Cubic MgPtCuIn from first principles

The starting structure is a calculated one from the Open Quantum Materials Database.

Method
r2SCAN: meta-GGA DFT (our DFT code), gave the structure
HSE06: hybrid DFT (our DFT code), relaxed for itself

Computing times, on virtual CPUs of a shared Intel Xeon server
Method | k-points | One run
r2SCAN (our DFT code) | 10×10×10 | 54 s on 1 CPU
rSCAN (GPAW) | 10×10×10 | not given
HSE06 (our DFT code) | 8×8×8 | 66 s on 4 CPUs
One run is the wall time to compute the 4-atom cell from scratch, at fixed geometry with those k-points, plus any analysis of its bands, orbitals and charges, which differs between methods.

The plasma energy is the unscreened one, from the bands' slopes on the Fermi surface, which was sampled on a fine grid of its own, and not on the k-mesh. It is not the plasmon's energy, which is shifted by transitions between bands. Among metals that have been measured, Drude fits to optical data mostly come within 10% of such values for simple and noble metals. They are up to about 40% lower for transition metals and their compounds, and lower still for strongly correlated ones. Spin-orbit coupling can matter with Pt: in tests on metals with 5d elements, it lowered the plasma energy by 5% typically and 17% at most. The product ρλ of resistivity and mean free path follows from the Fermi surface alone, which was sampled on a fine grid of its own, and not on the k-mesh. It assumes one mean free path λ for all electrons, and gives neither ρ nor λ by itself. The smaller it is, the less resistivity a thin film's or wire's surfaces add. As a guide to real films it is rough: among metals that have been measured, fits to resistivity against thickness match it for some, and are larger for most, at times tenfold. Spin-orbit coupling can matter with Pt: in tests on W and Pt, it raised ρλ by 10 to 25%. HSE06 tends to make a metal's bands too wide and its moments too large, so a GGA is often nearer to measurement.

Structure
data_MgPtCuIn
_symmetry_space_group_name_H-M 'F-43m'
_symmetry_Int_Tables_number 216
_cell_length_a 6.38
_cell_length_b 6.38
_cell_length_c 6.38
_cell_angle_alpha 90
_cell_angle_beta 90
_cell_angle_gamma 90
loop_
_atom_site_label
_atom_site_fract_x
_atom_site_fract_y
_atom_site_fract_z
Mg1 0 0 0
Cu1 0.25 0.25 0.75
In1 0 0 0.5
Pt1 0.25 0.25 0.25

Properties
Property | Method and value
Formation energy (eV/atom) | r2SCAN gives −0.456, HSE06 gives −0.543
Volume per atom (Å³) | r2SCAN gives 16.23, HSE06 gives 16.39
Drude plasma energy (mean over directions), in eV | r2SCAN gives 7.95
Resistivity times mean free path, ρλ (mean over directions), in 10⁻¹⁶ Ω m² | r2SCAN gives 9.26

It has no band gap in r2SCAN, and the states at the Fermi level are mainly In p and Pt d. It has none in HSE06 either.

Stability
At 0 K, r2SCAN finds no imaginary vibration at the zone centre, though PBEsol in our DFT code finds an imaginary vibration in a supercell of 256 atoms, which may only come from too few k-points.